Relaxed structures: Nb2WB6

In Nb2WB6, every W atom was replaced by Ti or Ta. Each began in the structure of Nb2WB6, and the atoms and the lattice relaxed within its symmetry.

Nb2WB6 (R-3m), relaxed in LDA (GPAW):
{"group": "R-3m", "cell": {"a": 5.28, "c": 9.775}, "sites": [["B", "18g", 0, 0.3352, 0.5], ["Nb", "6c", 0, 0, 0.3372], ["W", "3a", 0, 0, 0]]}

Nb2WB6 (R-3m), relaxed in SCAN+rVV10 (VASP):
{"group": "R-3m", "cell": {"a": 5.286, "c": 10.034}, "sites": [["B", "18g", 0, 0.3361, 0.5], ["Nb", "6c", 0, 0, 0.3402], ["W", "3a", 0, 0, 0]]}

Nb2WB6 (R-3m), relaxed in rSCAN (VASP):
{"group": "R-3m", "cell": {"a": 5.314, "c": 9.991}, "sites": [["B", "18g", 0, 0.3357, 0.5], ["Nb", "6c", 0, 0, 0.3392], ["W", "3a", 0, 0, 0]]}

Nb2WB6 (R-3m), relaxed in HISS+SOC (our DFT code):
{"group": "R-3m", "cell": {"a": 5.273, "c": 9.959}, "sites": [["B", "18g", 0, 0.3363, 0.5], ["Nb", "6c", 0, 0, 0.342], ["W", "3a", 0, 0, 0]]}

Nb2WB6 (R-3m), relaxed in rev-vdW-DF2 (CP2K):
{"group": "R-3m", "cell": {"a": 5.318, "c": 10.055}, "sites": [["B", "18g", 0, 0.3362, 0.5], ["Nb", "6c", 0, 0, 0.3392], ["W", "3a", 0, 0, 0]]}

TiNb2B6 (R-3m), relaxed in r2SCAN (our DFT code):
{"group": "R-3m", "cell": {"a": 5.337, "c": 9.854}, "sites": [["B", "18g", 0, 0.3352, 0.5], ["Nb", "6c", 0, 0, 0.3334], ["Ti", "3a", 0, 0, 0]]}

TiNb2B6 (R-3m), relaxed in LDA (GPAW):
{"group": "R-3m", "cell": {"a": 5.283, "c": 9.681}, "sites": [["B", "18g", 0, 0.335, 0.5], ["Nb", "6c", 0, 0, 0.3333], ["Ti", "3a", 0, 0, 0]]}

TiNb2B6 (R-3m), relaxed in SCAN+rVV10 (VASP):
{"group": "R-3m", "cell": {"a": 5.321, "c": 9.857}, "sites": [["B", "18g", 0, 0.3351, 0.5], ["Nb", "6c", 0, 0, 0.3333], ["Ti", "3a", 0, 0, 0]]}

TiNb2B6 (R-3m), relaxed in HISS+SOC (our DFT code):
{"group": "R-3m", "cell": {"a": 5.302, "c": 9.746}, "sites": [["B", "18g", 0, 0.3352, 0.5], ["Nb", "6c", 0, 0, 0.3332], ["Ti", "3a", 0, 0, 0]]}

TiNb2B6 (R-3m), relaxed in HSE06 (our DFT code):
{"group": "R-3m", "cell": {"a": 5.323, "c": 9.773}, "sites": [["B", "18g", 0, 0.3352, 0.5], ["Nb", "6c", 0, 0, 0.3331], ["Ti", "3a", 0, 0, 0]]}

TaNb2B6 (R-3m), relaxed in r2SCAN (our DFT code):
{"group": "R-3m", "cell": {"a": 5.363, "c": 9.963}, "sites": [["B", "18g", 0, 0.3337, 0.5], ["Nb", "6c", 0, 0, 0.3333], ["Ta", "3a", 0, 0, 0]]}

TaNb2B6 (R-3m), relaxed in LDA (GPAW):
{"group": "R-3m", "cell": {"a": 5.312, "c": 9.804}, "sites": [["B", "18g", 0, 0.3336, 0.5], ["Nb", "6c", 0, 0, 0.3334], ["Ta", "3a", 0, 0, 0]]}

TaNb2B6 (R-3m), relaxed in SCAN+rVV10 (VASP):
{"group": "R-3m", "cell": {"a": 5.337, "c": 9.975}, "sites": [["B", "18g", 0, 0.3337, 0.5], ["Nb", "6c", 0, 0, 0.3335], ["Ta", "3a", 0, 0, 0]]}

TaNb2B6 (R-3m), relaxed in rSCAN (VASP):
{"group": "R-3m", "cell": {"a": 5.356, "c": 9.975}, "sites": [["B", "18g", 0, 0.3337, 0.5], ["Nb", "6c", 0, 0, 0.3334], ["Ta", "3a", 0, 0, 0]]}

TaNb2B6 (R-3m), relaxed in HISS+SOC (our DFT code):
{"group": "R-3m", "cell": {"a": 5.331, "c": 9.874}, "sites": [["B", "18g", 0, 0.3336, 0.5], ["Nb", "6c", 0, 0, 0.3333], ["Ta", "3a", 0, 0, 0]]}

TaNb2B6 (R-3m), relaxed in HSE06 (our DFT code):
{"group": "R-3m", "cell": {"a": 5.354, "c": 9.892}, "sites": [["B", "18g", 0, 0.3336, 0.5], ["Nb", "6c", 0, 0, 0.3334], ["Ta", "3a", 0, 0, 0]]}

TaNb2B6 (R-3m), relaxed in rev-vdW-DF2 (CP2K):
{"group": "R-3m", "cell": {"a": 5.361, "c": 10.023}, "sites": [["B", "18g", 0, 0.334, 0.5], ["Nb", "6c", 0, 0, 0.3333], ["Ta", "3a", 0, 0, 0]]}
